Relaxed structures: KAsSeO6

One point defect at a time was put into KAsSeO6: O vacancy; K interstitial; Se interstitial. The perfect cell has 27 atoms. Its lattice was held, and the atoms relaxed.

KAsSeO6 (P312), relaxed in r2SCAN (VASP):
{"group": "P312", "cell": {"a": 4.822, "c": 6.071}, "sites": [["As", "1d", "1/3", "2/3", 0.5], ["K", "1a", 0, 0, 0], ["O", "6l", 0.3829, 0.0048, 0.3298], ["Se", "1f", "2/3", "1/3", 0.5]]}

A neutral O vacancy in KAsSeO6 (P312), 27-atom cell, relaxed in r2SCAN (VASP):
26
Lattice="-2.4112 -4.1763 6.0714 4.8224 0 6.0714 -2.4112 4.1763 6.0714" pbc="T T T"
O -1.485 2.544 4.098
O 2.828 -0.154 4.291
K 0.035 0.205 6.034
O 1.603 -2.43 7.745
O -0.967 -1.465 7.916
O 1.855 0.11 8.023
O -2.971 0.111 8.054
O -3.166 2.68 8.101
O -0.868 1.739 8.264
O 1.442 2.61 8.34
Se -0.041 -2.737 8.822
As 2.418 -1.398 8.918
As -2.413 -1.34 9.058
Se 2.463 1.368 9.141
Se -2.439 1.427 9.165
As 0.051 2.57 9.598
O 0.881 -1.677 9.915
O 3.249 -2.63 10.031
O -1.496 -2.545 9.997
O 3.053 -0.05 10.055
O -1.868 0.02 10.145
O 1.022 1.326 10.349
O -1.597 2.459 10.385
K 2.37 -4.118 12.08
K 0.01 -0.325 12.185
O 1.428 -2.496 14.082

A neutral O vacancy in KAsSeO6 (P312), 27-atom cell, relaxed in PBEsol (VASP):
26
Lattice="-2.4245 -4.1993 6.0597 4.8489 0 6.0597 -2.4245 4.1993 6.0597" pbc="T T T"
O -1.574 -2.638 3.981
O -1.496 2.561 4.095
O 2.846 -0.141 4.255
K 0.027 0.19 6.026
O 1.607 -2.455 7.738
O -0.972 -1.472 7.897
O -2.99 0.113 8.03
O 1.867 0.105 7.995
O -3.186 2.691 8.076
O -0.877 1.747 8.221
O 1.45 2.615 8.291
Se -0.039 -2.759 8.825
As 2.43 -1.408 8.913
As -2.42 -1.349 9.041
Se -2.453 1.434 9.148
Se 2.482 1.374 9.117
As 0.054 2.581 9.557
O 0.887 -1.687 9.928
O -1.504 -2.559 10.006
O -1.877 0.024 10.143
O 3.072 -0.046 10.051
O 1.034 1.342 10.337
O -1.594 2.478 10.37
K 2.35 -4.153 12.041
K 0.012 -0.296 12.165
O 1.439 -2.514 14.038

A neutral K interstitial in KAsSeO6 (P312), 27-atom cell, relaxed in r2SCAN (VASP):
{"group": "R32", "cell": {"a": 8.353, "c": 18.214}, "sites": [["As", "3a", 0, 0, 0], ["As", "6c", 0, 0, 0.3296], ["K", "3b", 0, 0, 0.5], ["K", "9e", 0, 0.6277, 0.5], ["O", "18f", 0.0757, 0.2058, 0.7256], ["O", "18f", 0.0803, 0.2075, 0.0576], ["O", "18f", 0.0858, 0.2073, 0.3885], ["Se", "9d", 0, 0.3342, 0]]}

A neutral K interstitial in KAsSeO6 (P312), 27-atom cell, relaxed in PBEsol (VASP):
{"group": "R32", "cell": {"a": 8.399, "c": 18.179}, "sites": [["As", "3a", 0, 0, 0], ["As", "6c", 0, 0, 0.3296], ["K", "3b", 0, 0, 0.5], ["K", "9e", 0, 0.6269, 0.5], ["O", "18f", 0.0753, 0.2058, 0.7265], ["O", "18f", 0.08, 0.2074, 0.0585], ["O", "18f", 0.0856, 0.2074, 0.3893], ["Se", "9d", 0, 0.334, 0]]}

A neutral Se interstitial in KAsSeO6 (P312), 27-atom cell, relaxed in r2SCAN (VASP):
28
Lattice="-2.4112 -4.1763 6.0714 4.8224 0 6.0714 -2.4112 4.1763 6.0714" pbc="T T T"
O -1.591 2.512 4.055
K -0.484 -0.063 6.019
K -1.915 -3.729 6.165
O -0.21 2.674 6.216
As -0.152 2.38 7.836
O -2.956 -0.028 8.014
O 1.65 0.087 7.988
O 1.332 -2.76 8.06
O -0.976 -1.708 8.105
O 1.653 2.645 8.105
O -0.744 4.061 8.417
As 2.277 -1.413 8.912
Se 2.401 1.368 9.048
Se -2.56 1.344 9.078
Se -0.069 -2.87 9.173
As -2.44 -1.451 9.177
O 3.212 -2.583 10.03
O 0.828 -1.542 10.022
O 2.958 -0.061 9.963
O -1.495 -2.655 10.226
O -1.958 -0.044 10.161
O 0.921 1.442 10.182
O 0.776 -3.966 10.452
O -1.105 2.518 11.242
Se 0.493 2.842 11.26
K -0.162 -0.258 12.064
O 1.241 2.521 13.904
O 1.487 -2.653 14.157

A neutral Se interstitial in KAsSeO6 (P312), 27-atom cell, relaxed in PBEsol (VASP):
28
Lattice="-2.4245 -4.1993 6.0597 4.8489 0 6.0597 -2.4245 4.1993 6.0597" pbc="T T T"
O 1.688 -0.091 2.309
O -1.593 2.53 4.064
K -0.475 -0.069 6.007
K -1.928 -3.797 6.142
O -0.266 2.602 6.235
As -0.155 2.377 7.879
O 1.348 -2.758 8.024
O -2.969 -0.028 7.986
O 1.665 0.1 7.962
O -0.973 -1.702 8.076
O 1.671 2.667 8.089
As 2.298 -1.412 8.893
Se 2.428 1.381 9.035
Se -2.572 1.356 9.056
Se -0.062 -2.87 9.152
As -2.448 -1.451 9.159
O 3.234 -2.585 10.026
O 0.841 -1.542 10.017
O 2.99 -0.058 9.954
O -1.492 -2.653 10.224
O -1.976 -0.035 10.165
O 0.941 1.442 10.189
O 0.782 -3.982 10.445
O -1.157 2.527 11.14
Se 0.45 2.859 11.24
K -0.184 -0.278 12.038
O 1.258 2.535 13.856
O 1.506 -2.665 14.117
